Relaxed structures: SiGeO4

One point defect at a time was put into SiGeO4: O vacancy (next to 2 Ge and 1 Si); O vacancy (next to 1 Ge and 2 Si); Ge vacancy. The perfect cell has 24 atoms. Its lattice was held, and the atoms relaxed.

A neutral O vacancy (next to 2 Ge and 1 Si) in SiGeO4 (Cmmm), 24-atom cell, relaxed in PBEsol (VASP):
{"group": "Imm2", "cell": {"a": 6.129, "b": 11.14, "c": 6.062}, "sites": [["Ge", "4d", 0, 0.115, 0.5212], ["Ge", "4d", 0, 0.3733, 0.4938], ["O", "2a", 0, 0, 0.2908], ["O", "2b", 0, 0.5, 0.2947], ["O", "2b", 0, 0.5, 0.6995], ["O", "4d", 0, 0.2445, 0.2988], ["O", "4d", 0, 0.2521, 0.7043], ["O", "8e", 0.184, 0.1222, 0.9864], ["O", "8e", 0.1851, 0.3758, 0.0025], ["Si", "2a", 0, 0, 0.0173], ["Si", "2b", 0, 0.5, 0.9975], ["Si", "4d", 0, 0.2503, 0.0025]]}

A neutral O vacancy (next to 1 Ge and 2 Si) in SiGeO4 (Cmmm), 24-atom cell, relaxed in r2SCAN (VASP):
{"group": "Imm2", "cell": {"a": 6.047, "b": 11.103, "c": 6.112}, "sites": [["Ge", "2a", 0, 0, 0.6126], ["Ge", "2b", 0, 0.5, 0.499], ["Ge", "4d", 0, 0.2459, 0.4938], ["O", "2a", 0, 0, 0.1389], ["O", "2b", 0, 0.5, 0.1832], ["O", "2b", 0, 0.5, 0.8078], ["O", "4d", 0, 0.2511, 0.1852], ["O", "4d", 0, 0.2518, 0.8112], ["O", "8e", 0.2031, 0.1225, 0.4989], ["O", "8e", 0.2043, 0.374, 0.4896], ["Si", "4d", 0, 0.1317, 0.0094], ["Si", "4d", 0, 0.3771, 0.9955]]}

A neutral O vacancy (next to 1 Ge and 2 Si) in SiGeO4 (Cmmm), 24-atom cell, relaxed in PBEsol (VASP):
{"group": "Imm2", "cell": {"a": 6.062, "b": 11.14, "c": 6.129}, "sites": [["Ge", "2a", 0, 0, 0.3856], ["Ge", "2b", 0, 0.5, 0.5005], ["Ge", "4d", 0, 0.2457, 0.5065], ["O", "2a", 0, 0, 0.8606], ["O", "2b", 0, 0.5, 0.1918], ["O", "2b", 0, 0.5, 0.8167], ["O", "4d", 0, 0.2511, 0.815], ["O", "4d", 0, 0.2519, 0.1886], ["O", "8e", 0.2028, 0.1223, 0.5011], ["O", "8e", 0.2041, 0.374, 0.5108], ["Si", "4d", 0, 0.1316, 0.9914], ["Si", "4d", 0, 0.3771, 0.004]]}

A neutral Ge vacancy in SiGeO4 (Cmmm), 24-atom cell, spin-polarized, relaxed in PBEsol (VASP):
{"group": "Immm", "cell": {"a": 6.062, "b": 6.129, "c": 11.14}, "sites": [["Ge", "2b", 0, 0.5, 0.5], ["Ge", "4j", 0, 0.5, 0.2379], ["O", "4g", 0, 0.174, 0], ["O", "4h", 0, 0.1875, 0.5], ["O", "8l", 0, 0.1882, 0.2473], ["O", "8m", 0.202, 0.5, 0.3731], ["O", "8m", 0.2166, 0.5, 0.1268], ["Si", "4i", 0, 0, 0.1265], ["Si", "4i", 0, 0, 0.3753]]}
